Relaxed structures: Nb14VSn

One point defect at a time was put into Nb14VSn: Nb vacancy (site 1 of 5); Nb vacancy (site 2 of 5). The perfect cell has 32 atoms. Its lattice was held, and the atoms relaxed.

Nb14VSn (P4/mmm), relaxed in r2SCAN:
{"group": "P4/mmm", "cell": {"a": 6.607, "c": 6.588}, "sites": [["Nb", "1a", 0, 0, 0], ["Nb", "1c", 0.5, 0.5, 0], ["Nb", "2e", 0, 0.5, 0.5], ["Nb", "2f", 0, 0.5, 0], ["Nb", "8r", 0.2418, 0.2418, 0.2474], ["Sn", "1d", 0.5, 0.5, 0.5], ["V", "1b", 0, 0, 0.5]]}

Nb14VSn (P4/mmm), relaxed in PBEsol:
{"group": "P4/mmm", "cell": {"a": 6.545, "c": 6.527}, "sites": [["Nb", "1a", 0, 0, 0], ["Nb", "1c", 0.5, 0.5, 0], ["Nb", "2e", 0, 0.5, 0.5], ["Nb", "2f", 0, 0.5, 0], ["Nb", "8r", 0.2422, 0.2422, 0.2475], ["Sn", "1d", 0.5, 0.5, 0.5], ["V", "1b", 0, 0, 0.5]]}

Nb14VSn (P4/mmm), relaxed in r2SCAN+SOC:
{"group": "P4/mmm", "cell": {"a": 6.607, "c": 6.588}, "sites": [["Nb", "1a", 0, 0, 0], ["Nb", "1c", 0.5, 0.5, 0], ["Nb", "2e", 0, 0.5, 0.5], ["Nb", "2f", 0, 0.5, 0], ["Nb", "8r", 0.2418, 0.2418, 0.2474], ["Sn", "1d", 0.5, 0.5, 0.5], ["V", "1b", 0, 0, 0.5]]}

A neutral Nb vacancy (site 1 of 5) in Nb14VSn (P4/mmm), 32-atom cell, relaxed in r2SCAN:
{"group": "I4/mmm", "cell": {"a": 9.344, "c": 13.176}, "sites": [["Nb", "2b", 0, 0, 0.5], ["Nb", "4c", 0, 0.5, 0], ["Nb", "8f", 0.25, 0.25, 0.25], ["Nb", "8h", 0.2467, 0.2467, 0.5], ["Nb", "16n", 0, 0.2324, 0.1208], ["Nb", "16n", 0, 0.245, 0.376], ["Sn", "4d", 0, 0.5, 0.25], ["V", "4e", 0, 0, 0.2585]]}

A neutral Nb vacancy (site 1 of 5) in Nb14VSn (P4/mmm), 32-atom cell, relaxed in PBEsol:
{"group": "I4/mmm", "cell": {"a": 9.256, "c": 13.053}, "sites": [["Nb", "2b", 0, 0, 0.5], ["Nb", "4c", 0, 0.5, 0], ["Nb", "8f", 0.25, 0.25, 0.25], ["Nb", "8h", 0.2474, 0.2474, 0.5], ["Nb", "16n", 0, 0.2332, 0.1209], ["Nb", "16n", 0, 0.2448, 0.3761], ["Sn", "4d", 0, 0.5, 0.25], ["V", "4e", 0, 0, 0.2571]]}

A neutral Nb vacancy (site 1 of 5) in Nb14VSn (P4/mmm), 32-atom cell, relaxed in r2SCAN+SOC:
{"group": "I4/mmm", "cell": {"a": 9.343, "c": 13.177}, "sites": [["Nb", "2b", 0, 0, 0.5], ["Nb", "4c", 0, 0.5, 0], ["Nb", "8f", 0.25, 0.25, 0.25], ["Nb", "8h", 0.2465, 0.2465, 0.5], ["Nb", "16n", 0, 0.2324, 0.1208], ["Nb", "16n", 0, 0.2451, 0.376], ["Sn", "4d", 0, 0.5, 0.25], ["V", "4e", 0, 0, 0.2587]]}

A neutral Nb vacancy (site 2 of 5) in Nb14VSn (P4/mmm), 32-atom cell, relaxed in r2SCAN:
{"group": "I4/mmm", "cell": {"a": 9.344, "c": 13.176}, "sites": [["Nb", "2b", 0, 0, 0.5], ["Nb", "4c", 0, 0.5, 0], ["Nb", "8f", 0.25, 0.25, 0.25], ["Nb", "8h", 0.2491, 0.2491, 0.5], ["Nb", "16n", 0, 0.2424, 0.1209], ["Nb", "16n", 0, 0.2679, 0.3754], ["Sn", "4e", 0, 0, 0.2641], ["V", "4d", 0, 0.5, 0.25]]}

A neutral Nb vacancy (site 2 of 5) in Nb14VSn (P4/mmm), 32-atom cell, relaxed in PBEsol:
{"group": "I4/mmm", "cell": {"a": 9.256, "c": 13.053}, "sites": [["Nb", "2b", 0, 0, 0.5], ["Nb", "4c", 0, 0.5, 0], ["Nb", "8f", 0.25, 0.25, 0.25], ["Nb", "8h", 0.2498, 0.2498, 0.5], ["Nb", "16n", 0, 0.2419, 0.121], ["Nb", "16n", 0, 0.2681, 0.3756], ["Sn", "4e", 0, 0, 0.2646], ["V", "4d", 0, 0.5, 0.25]]}

A neutral Nb vacancy (site 2 of 5) in Nb14VSn (P4/mmm), 32-atom cell, relaxed in r2SCAN+SOC:
{"group": "I4/mmm", "cell": {"a": 9.343, "c": 13.177}, "sites": [["Nb", "2b", 0, 0, 0.5], ["Nb", "4c", 0, 0.5, 0], ["Nb", "8f", 0.25, 0.25, 0.25], ["Nb", "8h", 0.249, 0.249, 0.5], ["Nb", "16n", 0, 0.2422, 0.1209], ["Nb", "16n", 0, 0.268, 0.3754], ["Sn", "4e", 0, 0, 0.2643], ["V", "4d", 0, 0.5, 0.25]]}
